Computed properties of In2AsP (Imma)

This crystal was modelled from InP (Fm-3m) by making a 2 + 2 superlattice of P and As (001) planes, then rearranging the As and P atoms into a pattern of space group Imma.

Method
Structure relaxed by r2SCAN in the program VASP. Relaxed separately: PBEsol (GPAW).

Computing times, on virtual CPUs of a shared Intel Xeon server
Method | k-points | One run
r2SCAN (VASP) | 5×5×5 | not given
r2SCAN (GPAW) | 5×5×5 | 80 min on 8 CPUs
PBEsol (GPAW) | 5×5×5 | 5.6 min on 8 CPUs
HSE06 (VASP) | 6×6×6 | not given
One run is the wall time to compute the 16-atom cell from scratch, at fixed geometry with those k-points, plus any analysis of its bands, orbitals and charges, which differs between methods. HSE06 (VASP) takes its exact exchange from every second k-point along each axis.

The formation energy's elemental references include orthorhombic P. The density of states is a broadened average over interpolated bands, and can be 20% or more from the value at the Fermi level itself. The k-mesh alone can make changes of about 3% in the density of states, so its trend here is hardly resolved.

Structure
data_In2AsP
_symmetry_space_group_name_H-M 'Imma'
_symmetry_Int_Tables_number 74
_cell_length_a 5.601
_cell_length_b 5.603
_cell_length_c 22.336
_cell_angle_alpha 90
_cell_angle_beta 90
_cell_angle_gamma 90
loop_
_atom_site_label
_atom_site_fract_x
_atom_site_fract_y
_atom_site_fract_z
As1 0 0.25 0.4392
P1 0 0.75 0.064
As2 0 0.25 0.1859
P2 0 0.25 0.689
In1 0 0.25 0.0579
In2 0 0.25 0.5674
In3 0 0.25 0.3125
In4 0 0.75 0.1876

Properties
Property | Method and value
Formation energy (eV/atom) | r2SCAN gives −0.110, PBEsol gives −0.046
Volume per atom (Å³) | r2SCAN gives 21.91, PBEsol gives 21.37
Density of states within 0.4 eV of E_F (states/eV per atom) | r2SCAN gives 0.44, PBEsol gives 0.45

It has no band gap in r2SCAN, and the states at the Fermi level are mainly As p and P p. It has none in HSE06 either. The tight-binding model GFN1-xTB disagrees on the volume per atom, giving 19.66 Å³.

Experiment
A sample of this composition has been made, with a cell that fits F-43m (quoted by Kekelidze et al., 2022).

Stability
At 0 K, the machine-learned potential PET-OMAD-S finds no imaginary vibration in a supercell of 64 atoms.